Relaxed structures: AuAg3

One point defect at a time was put into AuAg3: Ag-on-Au antisite; N interstitial. The perfect cell has 32 atoms. Its lattice was held, and the atoms relaxed.

AuAg3 (Cmmm), relaxed in LDA (VASP):
{"group": "Cmmm", "cell": {"a": 5.678, "b": 8.036, "c": 2.834}, "sites": [["Ag", "2d", 0, 0, 0.5], ["Ag", "4e", 0.25, 0.25, 0], ["Au", "2c", 0, 0.5, 0.5]]}

A neutral Ag-on-Au antisite in AuAg3 (Cmmm), 32-atom cell, relaxed in LDA (VASP):
{"group": "Fmmm", "cell": {"a": 11.337, "b": 11.356, "c": 16.073}, "sites": [["Ag", "4b", 0, 0, 0.5], ["Ag", "8d", 0.25, 0, 0.25], ["Ag", "8e", 0.25, 0.25, 0], ["Ag", "8h", 0, 0.2497, 0.5], ["Ag", "8i", 0, 0, 0.2503], ["Ag", "32p", 0.1248, 0.1249, 0.3752], ["Ag", "32p", 0.125, 0.1249, 0.1249], ["Au", "4a", 0, 0, 0], ["Au", "8c", 0, 0.25, 0.25], ["Au", "8f", 0.25, 0.25, 0.25], ["Au", "8g", 0.2491, 0, 0.5]]}

A neutral N interstitial in AuAg3 (Cmmm), 32-atom cell, relaxed in LDA (VASP):
{"group": "Fmm2", "cell": {"a": 11.337, "b": 11.356, "c": 16.073}, "sites": [["Ag", "4a", 0, 0, 0.1165], ["Ag", "4a", 0, 0, 0.6248], ["Ag", "8b", 0.25, 0.25, 0.3765], ["Ag", "8c", 0, 0.2491, 0.375], ["Ag", "8d", 0.2493, 0, 0.1248], ["Ag", "16e", 0.1233, 0.1233, 0.7499], ["Ag", "16e", 0.1251, 0.1258, 0.9984], ["Ag", "16e", 0.126, 0.1254, 0.5018], ["Ag", "16e", 0.1339, 0.1337, 0.2495], ["Au", "4a", 0, 0, 0.3845], ["Au", "4a", 0, 0, 0.8752], ["Au", "8b", 0.25, 0.25, 0.123], ["Au", "8c", 0, 0.2497, 0.6245], ["Au", "8d", 0.25, 0, 0.8756], ["N", "4a", 0, 0, 0.2516]]}
